Crystal record: Cr3Co2ZnO8 (R-3m)

The starting structure is that of CuCo5O8 (R-3m), with the Co on one of its sites replaced by Cr, and Cu replaced by Zn.

Method
VASP relaxed the atoms and the lattice in PBE+U, with PBE PAW potentials (O, Cr_pv, Co, Zn), a 520 eV cutoff, Gaussian smearing of 0.05 eV, U = 3.7 eV on Cr d, U = 3.32 eV on Co d and 5×5×5 k-points along the computed cell's own vectors. r2SCAN was run once at that geometry, with no U, from the same starting spins. Its potential for Cr has the 3p shell in the core. The spins are collinear and spin–orbit coupling is left out, so no moment has an orbital part. An atom's moment is the part within a sphere round it, so the atoms' moments needn't add up to the cell's. In a test, such moments on V to Ni lay typically 0.2 to 0.4 μB from measured ordered moments. In a test, a search of spin orders like the one below ended with antiparallel spins for three in four known antiferromagnets, and with parallel ones for seven in eight ferromagnets.

Computing times, on virtual CPUs of a shared Intel Xeon server
Method | k-points | Work | Runs | Total CPU time
PBE+U (VASP) | 5×5×5 | 1 cell of 14 atoms, relaxed | 20 | 8.9 h
r2SCAN (VASP) | 5×5×5 | 1 cell of 14 atoms, fixed geometry | 1 | 20 min
A total includes any relaxation, mostly from another method's geometry, and further runs for band edges, spin states, other properties or references, whose cells and meshes can differ.

In a metal, r2SCAN tends to overstate moments. The PBE+U formation energy is against the pure elements, each relaxed by the same method but with no U on Cr or Co. It includes the fitted corrections of Wang et al. (2021) that the Materials Project uses: −0.687 eV for each O, −1.999 eV for each Cr and −1.638 eV for each Co. In a test on known compounds, such values lay typically 0.05 eV per atom from measured enthalpies, and over 0.18 in one case of ten. It doesn't show whether the crystal is stable against other compounds.

Structure
The crystal is trigonal, R-3m (No. 166, hexagonal axes), with a = 5.987 Å, c = 14.618 Å. These and the sites are of the conventional cell, and the computed one has 14 atoms.

Element | Site | Position | Spin moment in PBE+U (μB) | Spin moment in r2SCAN (μB)
O | 6c | 0, 0, 0.2598 | −0.08 | −0.08
O | 18h | 0.1768, 0.3536, 0.0757 | −0.15 | −0.12
Cr | 9e | 0, 1/2, 0 | 2.88 | 2.78
Co | 6c | 0, 0, 0.1226 | −2.77 | −2.74
Zn | 3b | 0, 0, 1/2 | −0.05 | −0.01

Results
Property | Method and value
Net spin moment of the 14-atom cell | PBE+U gives 2.00 μB, r2SCAN gives 2.00 μB
Formation energy | PBE+U gives −1.939 eV/atom
Volume | PBE+U gives 10.80 Å³ per atom

In PBE+U the state given has antiparallel spins that don't cancel, and no gap or one of under 0.1 eV. Its spins started with sizes of 4 μB on Cr and 0.6 μB on Co. The crystal was first relaxed from a start with parallel spins, and two other patterns of signs were then tried at that geometry. The lower lay 32 meV per atom of Co or Cr below the first state, so it was relaxed in its turn and is the one given. The first had parallel spins, with a net moment of 14.00 μB for this cell. An order that wasn't tried may lie lower. The relaxation kept the symmetry of the atoms and their starting spins. Any distortions of under 0.02 Å were then averaged out.